Triclinic Ba4Au3 from first principles

The starting structure is a calculated one from the Alexandria database (agm005533414).

Structure relaxed by r2SCAN in our DFT code. Also run on that structure: the hybrid HSE06 (our DFT code). Relaxed separately: PBEsol (our DFT code) and the machine-learned potential PET-MAD-S 1.6.

Computing times, on virtual CPUs of a shared AMD EPYC server
Method | k-points | One run
r2SCAN (our DFT code) | 8×5×5 | 85 s on 2 CPUs
r2SCAN (VASP) | 8×5×5 | not given
PBEsol (our DFT code) | 8×5×5 | 98 s on 1 CPU
r2SCAN+SOC (our DFT code) | 8×5×5 | 2.6 min on 4 CPUs
HISS (our DFT code) | 8×5×5 | 1.8 min on 8 CPUs
HSE06 (our DFT code) | 8×5×5 | 78 s on 8 CPUs
PET-MAD-S 1.6 | n/a | under 1 s on 1 CPU
One run is the wall time to compute the 7-atom cell from scratch, at fixed geometry with those k-points, plus any analysis of its bands, orbitals and charges, which differs between methods.

To within 0.02 Å, the relaxed crystal has the higher symmetry C2/m. In a test of crystals so near a higher symmetry, about one in twenty had stopped over 1 meV per atom short of its minimum. HSE06 tends to make a metal's bands too wide and its moments too large, so a GGA is often nearer to measurement. The density of states is a broadened average over interpolated bands, and can be 20% or more from the value at the Fermi level itself.

Property | Method and value
Formation energy (eV/atom) | r2SCAN gives −0.674, PBEsol gives −0.562, PET-MAD-S 1.6 gives −0.665
Volume per atom (Å³) | r2SCAN gives 42.37, PBEsol gives 39.77, PET-MAD-S 1.6 gives 41.76
Bulk modulus (GPa) | PBEsol gives 21, PET-MAD-S 1.6 gives 23
Density of states at E_F (states/eV per atom) | r2SCAN gives 0.66, HSE06 gives 0.59, PBEsol gives 0.63
Shear modulus (GPa) | PBEsol gives 9, PET-MAD-S 1.6 gives 11
Debye temperature from elasticity (K) | PBEsol gives 110, PET-MAD-S 1.6 gives 126
Highest phonon at Γ (cm⁻¹) | PBEsol gives 100, PET-MAD-S 1.6 gives 100

It has no band gap in r2SCAN. It has none in HISS or HSE06 either.

At 0 K, PBEsol finds no imaginary vibration at the zone centre.

The crystal is triclinic (P-1). Its primitive cell in POSCAR format:
Ba4Au3
1.0
-0.0031 -4.7745 0.0014
3.9124 0.0046 -7.1814
4.7234 2.3882 7.2105
Ba Au
4 3
Direct
0.1306 0.8028 0.2615
0.8694 0.1972 0.7385
0.3725 0.7117 0.7455
0.6275 0.2883 0.2545
0 0 0
0.2537 0.2541 0.5069
0.7463 0.7459 0.4931